Relaxed structures: PbO

In a sheet of PbO, a fraction x of the O atoms was replaced by S. Every composition used one cell of 8 atoms with 4 of these sites, and the atoms and the in-plane lattice relaxed.

A sheet of Pb2SO, relaxed in PBE (Quantum ESPRESSO) (doubtful):
8
Lattice="-4.6141 -4.6141 0 4.6141 -4.6141 0 0 0 15.62" pbc="T T F"
Pb 0 -6.921 6.552
Pb 0 -2.307 6.552
O 0 -4.614 7.81
S -2.307 -2.307 7.81
S 2.307 -2.307 7.81
O 0 0 7.81
Pb -2.307 -4.614 9.068
Pb 2.307 -4.614 9.068

A sheet of Pb4S3O, unstable to distortion according to a learned potential, relaxed in PBE (Quantum ESPRESSO):
8
Lattice="-4.8623 -4.8623 0 4.8623 -4.8623 0 0 0 15.7321" pbc="T T F"
Pb 0 -7.062 6.658
Pb 0 -2.662 6.658
O 0 -4.862 7.866
S -2.431 -2.431 7.866
S 2.431 -2.431 7.866
S 0 0 7.866
Pb -2.2 -4.862 9.074
Pb 2.2 -4.862 9.074

A sheet of PbS, relaxed in PBE (Quantum ESPRESSO):
8
Lattice="-5.0997 -5.0997 0 5.0997 -5.0997 0 0 0 15.8441" pbc="T T F"
Pb 0 -7.65 6.72
Pb 0 -2.55 6.72
S 0 -5.1 7.922
S -2.55 -2.55 7.922
S 2.55 -2.55 7.922
S 0 0 7.922
Pb -2.55 -5.1 9.124
Pb 2.55 -5.1 9.124
